Relaxed structures: Sr2Si

In Sr2Si, every Sr atom was replaced by Ca or Ba. Each began in the structure of Sr2Si, and the atoms and the lattice relaxed within its symmetry.

Ba2Si (Pnma), relaxed in PBEsol (VASP):
{"group": "Pnma", "cell": {"a": 8.345, "b": 5.3, "c": 10.015}, "sites": [["Ba", "4c", 0.0233, 0.25, 0.1719], ["Ba", "4c", 0.1453, 0.25, 0.5822], ["Si", "4c", 0.2492, 0.25, 0.8962]]}

Ca2Si (Pnma), held on the lattice of Sr2Si, relaxed in PBEsol (VASP):
{"group": "Pnma", "cell": {"a": 7.97, "b": 5.092, "c": 9.486}, "sites": [["Ca", "4c", 0.0123, 0.25, 0.1633], ["Ca", "4c", 0.1451, 0.25, 0.5778], ["Si", "4c", 0.2496, 0.75, 0.4018]]}
